Relaxed structures: Al4SnGeTe2

A uniaxial stress strained Al4SnGeTe2 along [110]. Positive strain is tensile. The atoms and the rest of the lattice relaxed, so that the only stress is the imposed one.

Al4SnGeTe2 (I-4), relaxed in HSE06 (VASP):
{"group": "I-4", "cell": {"a": 6.098, "c": 12.263}, "sites": [["Al", "8g", 0.2206, 0.7623, 0.1206], ["Ge", "2a", 0, 0, 0], ["Sn", "2c", 0, 0.5, 0.25], ["Te", "2b", 0, 0, 0.5], ["Te", "2d", 0, 0.5, 0.75]]}

Al4SnGeTe2 (I-4), -2.4% uniaxial strain along [110], relaxed in HSE06 (VASP):
{"group": "C2", "cell": {"a": 8.417, "b": 12.389, "c": 6.027, "beta": 134.26}, "sites": [["Al", "4c", 0.2209, 0.1215, 0.9828], ["Al", "4c", 0.2371, 0.8802, 0.4574], ["Ge", "2a", 0, 0.9995, 0], ["Sn", "2b", 0, 0.2491, 0.5], ["Te", "2a", 0, 0.499, 0], ["Te", "2b", 0, 0.7491, 0.5]]}

Al4SnGeTe2 (I-4), -2.4% uniaxial strain along [110], relaxed in PBEsol (GPAW):
{"group": "C2", "cell": {"a": 8.399, "b": 12.369, "c": 6.015, "beta": 134.26}, "sites": [["Al", "4c", 0.2215, 0.1216, 0.9832], ["Al", "4c", 0.2377, 0.8802, 0.4585], ["Ge", "2a", 0, 0.9994, 0], ["Sn", "2b", 0, 0.249, 0.5], ["Te", "2a", 0, 0.4989, 0], ["Te", "2b", 0, 0.749, 0.5]]}

Al4SnGeTe2 (I-4), -2.4% uniaxial strain along [110], relaxed in r2SCAN (VASP):
{"group": "C2", "cell": {"a": 8.417, "b": 12.382, "c": 6.027, "beta": 134.27}, "sites": [["Al", "4c", 0.2199, 0.1213, 0.9822], ["Al", "4c", 0.2367, 0.8803, 0.4559], ["Ge", "2a", 0, 0.9994, 0], ["Sn", "2b", 0, 0.2491, 0.5], ["Te", "2a", 0, 0.499, 0], ["Te", "2b", 0, 0.7491, 0.5]]}

Al4SnGeTe2 (I-4), -1.2% uniaxial strain along [110], relaxed in HSE06 (VASP):
{"group": "C2", "cell": {"a": 8.52, "b": 12.327, "c": 6.063, "beta": 134.63}, "sites": [["Al", "4c", 0.2208, 0.121, 0.9829], ["Al", "4c", 0.2373, 0.8798, 0.4578], ["Ge", "2a", 0, 0.9997, 0], ["Sn", "2b", 0, 0.2496, 0.5], ["Te", "2a", 0, 0.4995, 0], ["Te", "2b", 0, 0.7496, 0.5]]}

Al4SnGeTe2 (I-4), -1.2% uniaxial strain along [110], relaxed in PBEsol (GPAW):
{"group": "C2", "cell": {"a": 8.503, "b": 12.301, "c": 6.05, "beta": 134.63}, "sites": [["Al", "4c", 0.2214, 0.1212, 0.9832], ["Al", "4c", 0.2378, 0.8797, 0.4589], ["Ge", "2a", 0, 0.9997, 0], ["Sn", "2b", 0, 0.2495, 0.5], ["Te", "2a", 0, 0.4994, 0], ["Te", "2b", 0, 0.7495, 0.5]]}

Al4SnGeTe2 (I-4), -1.2% uniaxial strain along [110], relaxed in r2SCAN (VASP):
{"group": "C2", "cell": {"a": 8.521, "b": 12.318, "c": 6.062, "beta": 134.64}, "sites": [["Al", "4c", 0.2197, 0.1209, 0.9822], ["Al", "4c", 0.237, 0.8799, 0.4563], ["Ge", "2a", 0, 0.9997, 0], ["Sn", "2b", 0, 0.2496, 0.5], ["Te", "2a", 0, 0.4995, 0], ["Te", "2b", 0, 0.7496, 0.5]]}

Al4SnGeTe2 (I-4), +1.2% uniaxial strain along [110], relaxed in HSE06 (VASP):
{"group": "C2", "cell": {"a": 8.62, "b": 12.199, "c": 6.133, "beta": 134.64}, "sites": [["Al", "4c", 0.2208, 0.879, 0.9828], ["Al", "4c", 0.2373, 0.1202, 0.4578], ["Ge", "2a", 0, 0.0003, 0], ["Sn", "2b", 0, 0.7504, 0.5], ["Te", "2a", 0, 0.5005, 0], ["Te", "2b", 0, 0.2504, 0.5]]}

Al4SnGeTe2 (I-4), +1.2% uniaxial strain along [110], relaxed in PBEsol (GPAW):
{"group": "C2", "cell": {"a": 8.602, "b": 12.16, "c": 6.12, "beta": 134.64}, "sites": [["Al", "4c", 0.2215, 0.8788, 0.9832], ["Al", "4c", 0.2378, 0.1203, 0.459], ["Ge", "2a", 0, 0.0003, 0], ["Sn", "2b", 0, 0.7505, 0.5], ["Te", "2a", 0, 0.5006, 0], ["Te", "2b", 0, 0.2505, 0.5]]}

Al4SnGeTe2 (I-4), +1.2% uniaxial strain along [110], relaxed in r2SCAN (VASP):
{"group": "C2", "cell": {"a": 8.621, "b": 12.188, "c": 6.133, "beta": 134.64}, "sites": [["Al", "4c", 0.2197, 0.8791, 0.9821], ["Al", "4c", 0.2369, 0.1201, 0.4563], ["Ge", "2a", 0, 0.0003, 0], ["Sn", "2b", 0, 0.7504, 0.5], ["Te", "2a", 0, 0.5005, 0], ["Te", "2b", 0, 0.2504, 0.5]]}

Al4SnGeTe2 (I-4), +2.4% uniaxial strain along [110], relaxed in HSE06 (VASP):
{"group": "C2", "cell": {"a": 8.616, "b": 12.133, "c": 6.168, "beta": 134.28}, "sites": [["Al", "4c", 0.2209, 0.8786, 0.9825], ["Al", "4c", 0.2369, 0.1199, 0.4571], ["Ge", "2a", 0, 0.0005, 0], ["Sn", "2b", 0, 0.7508, 0.5], ["Te", "2a", 0, 0.501, 0], ["Te", "2b", 0, 0.2508, 0.5]]}

Al4SnGeTe2 (I-4), +2.4% uniaxial strain along [110], relaxed in PBEsol (GPAW):
{"group": "C2", "cell": {"a": 8.598, "b": 12.087, "c": 6.155, "beta": 134.29}, "sites": [["Al", "4c", 0.2217, 0.8784, 0.9831], ["Al", "4c", 0.2375, 0.1198, 0.4586], ["Ge", "2a", 0, 0.0006, 0], ["Sn", "2b", 0, 0.7509, 0.5], ["Te", "2a", 0, 0.5011, 0], ["Te", "2b", 0, 0.2509, 0.5]]}

Al4SnGeTe2 (I-4), +2.4% uniaxial strain along [110], relaxed in r2SCAN (VASP):
{"group": "C2", "cell": {"a": 8.618, "b": 12.121, "c": 6.169, "beta": 134.29}, "sites": [["Al", "4c", 0.2198, 0.8787, 0.9819], ["Al", "4c", 0.2365, 0.1197, 0.4556], ["Ge", "2a", 0, 0.0005, 0], ["Sn", "2b", 0, 0.7508, 0.5], ["Te", "2a", 0, 0.5009, 0], ["Te", "2b", 0, 0.2508, 0.5]]}

Al4SnGeTe2 (I-4), +2.4% uniaxial strain along [110], other dimensions held, relaxed in HSE06 (VASP):
{"group": "C2", "cell": {"a": 8.624, "b": 12.264, "c": 6.172, "beta": 134.32}, "sites": [["Al", "4c", 0.2205, 0.8786, 0.982], ["Al", "4c", 0.2369, 0.12, 0.4567], ["Ge", "2a", 0, 0.0004, 0], ["Sn", "2b", 0, 0.7507, 0.5], ["Te", "2a", 0, 0.5009, 0], ["Te", "2b", 0, 0.2508, 0.5]]}

Al4SnGeTe2 (I-4), +2.4% uniaxial strain along [110], other dimensions held, relaxed in PBEsol (GPAW):
{"group": "C2", "cell": {"a": 8.606, "b": 12.232, "c": 6.159, "beta": 134.32}, "sites": [["Al", "4c", 0.2213, 0.8785, 0.9827], ["Al", "4c", 0.2375, 0.1199, 0.4581], ["Ge", "2a", 0, 0.0005, 0], ["Sn", "2b", 0, 0.7508, 0.5], ["Te", "2a", 0, 0.501, 0], ["Te", "2b", 0, 0.2508, 0.5]]}

Al4SnGeTe2 (I-4), +2.4% uniaxial strain along [110], other dimensions held, relaxed in r2SCAN (VASP):
{"group": "C2", "cell": {"a": 8.624, "b": 12.254, "c": 6.172, "beta": 134.32}, "sites": [["Al", "4c", 0.2194, 0.8788, 0.9814], ["Al", "4c", 0.2365, 0.1198, 0.4552], ["Ge", "2a", 0, 0.0005, 0], ["Sn", "2b", 0, 0.7508, 0.5], ["Te", "2a", 0, 0.5009, 0], ["Te", "2b", 0, 0.2507, 0.5]]}
